Relaxed structures: Sc4S

Hydrostatic pressure was applied to Sc4S. The atoms and the lattice relaxed at each pressure.

Sc4S (R-3m), relaxed in LDA (VASP):
{"group": "R-3m", "cell": {"a": 3.343, "c": 32.569}, "sites": [["S", "3a", 0, 0, 0], ["Sc", "6c", 0, 0, 0.2057], ["Sc", "6c", 0, 0, 0.3818]]}

Sc4S (R-3m), relaxed in MS1 (VASP):
{"group": "R-3m", "cell": {"a": 3.449, "c": 33.786}, "sites": [["S", "3a", 0, 0, 0], ["Sc", "6c", 0, 0, 0.2065], ["Sc", "6c", 0, 0, 0.3819]]}

Sc4S (R-3m), relaxed in r2SCAN+D3(BJ) (our DFT code):
{"group": "R-3m", "cell": {"a": 3.411, "c": 33.294}, "sites": [["S", "3a", 0, 0, 0], ["Sc", "6c", 0, 0, 0.2062], ["Sc", "6c", 0, 0, 0.3816]]}

Sc4S (R-3m), relaxed in HISS (our DFT code):
{"group": "R-3m", "cell": {"a": 3.437, "c": 33.616}, "sites": [["S", "3a", 0, 0, 0], ["Sc", "6c", 0, 0, 0.2067], ["Sc", "6c", 0, 0, 0.3812]]}

Sc4S (R-3m), at 0.5 GPa, relaxed in r2SCAN (our DFT code):
{"group": "R-3m", "cell": {"a": 3.426, "c": 33.434}, "sites": [["S", "3a", 0, 0, 0], ["Sc", "6c", 0, 0, 0.2063], ["Sc", "6c", 0, 0, 0.3814]]}

Sc4S (R-3m), at 0.5 GPa, relaxed in PBEsol (our DFT code):
{"group": "R-3m", "cell": {"a": 3.375, "c": 32.973}, "sites": [["S", "3a", 0, 0, 0], ["Sc", "6c", 0, 0, 0.206], ["Sc", "6c", 0, 0, 0.3814]]}

Sc4S (R-3m), at 0.5 GPa, relaxed in LDA (VASP):
{"group": "R-3m", "cell": {"a": 3.335, "c": 32.487}, "sites": [["S", "3a", 0, 0, 0], ["Sc", "6c", 0, 0, 0.2057], ["Sc", "6c", 0, 0, 0.3819]]}

Sc4S (R-3m), at 0.5 GPa, relaxed in MS1 (VASP):
{"group": "R-3m", "cell": {"a": 3.439, "c": 33.696}, "sites": [["S", "3a", 0, 0, 0], ["Sc", "6c", 0, 0, 0.2064], ["Sc", "6c", 0, 0, 0.382]]}

Sc4S (R-3m), at 0.5 GPa, relaxed in r2SCAN+D3(BJ) (our DFT code):
{"group": "R-3m", "cell": {"a": 3.402, "c": 33.212}, "sites": [["S", "3a", 0, 0, 0], ["Sc", "6c", 0, 0, 0.2061], ["Sc", "6c", 0, 0, 0.3817]]}

Sc4S (R-3m), at 0.5 GPa, relaxed in HISS (our DFT code):
{"group": "R-3m", "cell": {"a": 3.428, "c": 33.534}, "sites": [["S", "3a", 0, 0, 0], ["Sc", "6c", 0, 0, 0.2066], ["Sc", "6c", 0, 0, 0.3813]]}

Sc4S (R-3m), at 0.5 GPa, relaxed in HSE06 (our DFT code):
{"group": "R-3m", "cell": {"a": 3.422, "c": 33.428}, "sites": [["S", "3a", 0, 0, 0], ["Sc", "6c", 0, 0, 0.2064], ["Sc", "6c", 0, 0, 0.3813]]}

Sc4S (R-3m), at 1 GPa, relaxed in r2SCAN (our DFT code):
{"group": "R-3m", "cell": {"a": 3.417, "c": 33.351}, "sites": [["S", "3a", 0, 0, 0], ["Sc", "6c", 0, 0, 0.2062], ["Sc", "6c", 0, 0, 0.3815]]}

Sc4S (R-3m), at 1 GPa, relaxed in PBEsol (our DFT code):
{"group": "R-3m", "cell": {"a": 3.367, "c": 32.893}, "sites": [["S", "3a", 0, 0, 0], ["Sc", "6c", 0, 0, 0.2059], ["Sc", "6c", 0, 0, 0.3815]]}

Sc4S (R-3m), at 1 GPa, relaxed in LDA (VASP):
{"group": "R-3m", "cell": {"a": 3.327, "c": 32.406}, "sites": [["S", "3a", 0, 0, 0], ["Sc", "6c", 0, 0, 0.2056], ["Sc", "6c", 0, 0, 0.3821]]}

Sc4S (R-3m), at 1 GPa, relaxed in MS1 (VASP):
{"group": "R-3m", "cell": {"a": 3.43, "c": 33.614}, "sites": [["S", "3a", 0, 0, 0], ["Sc", "6c", 0, 0, 0.2063], ["Sc", "6c", 0, 0, 0.3821]]}

Sc4S (R-3m), at 1 GPa, relaxed in r2SCAN+D3(BJ) (our DFT code):
{"group": "R-3m", "cell": {"a": 3.394, "c": 33.131}, "sites": [["S", "3a", 0, 0, 0], ["Sc", "6c", 0, 0, 0.2061], ["Sc", "6c", 0, 0, 0.3818]]}

Sc4S (R-3m), at 1 GPa, relaxed in HISS (our DFT code):
{"group": "R-3m", "cell": {"a": 3.42, "c": 33.452}, "sites": [["S", "3a", 0, 0, 0], ["Sc", "6c", 0, 0, 0.2065], ["Sc", "6c", 0, 0, 0.3814]]}

Sc4S (R-3m), at 1 GPa, relaxed in HSE06 (our DFT code):
{"group": "R-3m", "cell": {"a": 3.414, "c": 33.347}, "sites": [["S", "3a", 0, 0, 0], ["Sc", "6c", 0, 0, 0.2063], ["Sc", "6c", 0, 0, 0.3814]]}

Sc4S (R-3m), at 2 GPa, relaxed in r2SCAN (our DFT code):
{"group": "R-3m", "cell": {"a": 3.401, "c": 33.19}, "sites": [["S", "3a", 0, 0, 0], ["Sc", "6c", 0, 0, 0.2061], ["Sc", "6c", 0, 0, 0.3817]]}

Sc4S (R-3m), at 2 GPa, relaxed in PBEsol (our DFT code):
{"group": "R-3m", "cell": {"a": 3.351, "c": 32.737}, "sites": [["S", "3a", 0, 0, 0], ["Sc", "6c", 0, 0, 0.2058], ["Sc", "6c", 0, 0, 0.3817]]}

Sc4S (R-3m), at 2 GPa, relaxed in LDA (VASP):
{"group": "R-3m", "cell": {"a": 3.312, "c": 32.249}, "sites": [["S", "3a", 0, 0, 0], ["Sc", "6c", 0, 0, 0.2055], ["Sc", "6c", 0, 0, 0.3823]]}

Sc4S (R-3m), at 2 GPa, relaxed in MS1 (VASP):
{"group": "R-3m", "cell": {"a": 3.413, "c": 33.458}, "sites": [["S", "3a", 0, 0, 0], ["Sc", "6c", 0, 0, 0.2062], ["Sc", "6c", 0, 0, 0.3822]]}

Sc4S (R-3m), at 2 GPa, relaxed in r2SCAN+D3(BJ) (our DFT code):
{"group": "R-3m", "cell": {"a": 3.378, "c": 32.973}, "sites": [["S", "3a", 0, 0, 0], ["Sc", "6c", 0, 0, 0.2059], ["Sc", "6c", 0, 0, 0.3821]]}

Sc4S (R-3m), at 2 GPa, relaxed in HISS (our DFT code):
{"group": "R-3m", "cell": {"a": 3.405, "c": 33.295}, "sites": [["S", "3a", 0, 0, 0], ["Sc", "6c", 0, 0, 0.2064], ["Sc", "6c", 0, 0, 0.3816]]}

Sc4S (R-3m), at 2 GPa, relaxed in HSE06 (our DFT code):
{"group": "R-3m", "cell": {"a": 3.398, "c": 33.19}, "sites": [["S", "3a", 0, 0, 0], ["Sc", "6c", 0, 0, 0.2062], ["Sc", "6c", 0, 0, 0.3816]]}
